Computed properties of Ca3Zr2HfO9 (P-3m1)

This crystal was built from Pb3Zr2TiO9 (P3m1) by replacing Pb by Ba, then replacing Ti by Hf, then replacing Ba by Ca.

PBE: plane-wave DFT (VASP), gave the structure
MACE-MPA-0: machine-learned potential, relaxed for itself

Computing times, on virtual CPUs of a shared server
Method | k-points | One run
PBE (VASP) | 5×5×4 | 5.1 min on 1 CPU
MACE-MPA-0 | n/a | under 1 s on 1 CPU
One run is the wall time to compute the 15-atom cell from scratch, at fixed geometry with those k-points, plus any analysis of its bands, orbitals and charges, which differs between methods.

A machine-learned potential finds that this structure, once disturbed, distorts and gains at least 121 meV per atom.

The crystal is trigonal (P-3m1). Its primitive cell in POSCAR format:
Ca3Zr2HfO9
1.0
5.8323 0 0
-2.9161 5.0509 0
0 0 7.2182
O Hf Zr Ca
9 1 2 3
Direct
0.4939 0.9878 0.5165
0.8333 0.6667 0.841
0.1728 0.3455 0.1656
0.4939 0.5061 0.5165
0.8333 0.1667 0.841
0.1728 0.8272 0.1656
0.0122 0.5061 0.5165
0.3333 0.1667 0.841
0.6545 0.8272 0.1656
0.3333 0.6667 0.341
0.6667 0.3333 0.6578
0 0 0.0243
0.3333 0.6667 0.841
0.6667 0.3333 0.1049
0 0 0.5771

Hf has 6 O at 2.06 Å; Zr has 6 O at 2.02 to 2.14 Å.

Band gap (eV): PBE gives 3.40
Formation energy (eV/atom): PBE gives −3.195, MACE-MPA-0 gives −3.292
Volume per atom (Å³): PBE gives 14.18, MACE-MPA-0 gives 14.36
Harmonic-mean electron mass (m_e): PBE gives 0.600
Harmonic-mean hole mass (m_e): PBE gives 1.42

In PBE the gap is indirect; the valence edge is mainly O p; the conduction edge is mainly Zr d and Ca d.

At 0 K, MACE-MPA-0 finds it unstable, with imaginary vibration at the zone centre (down to 198i cm⁻¹).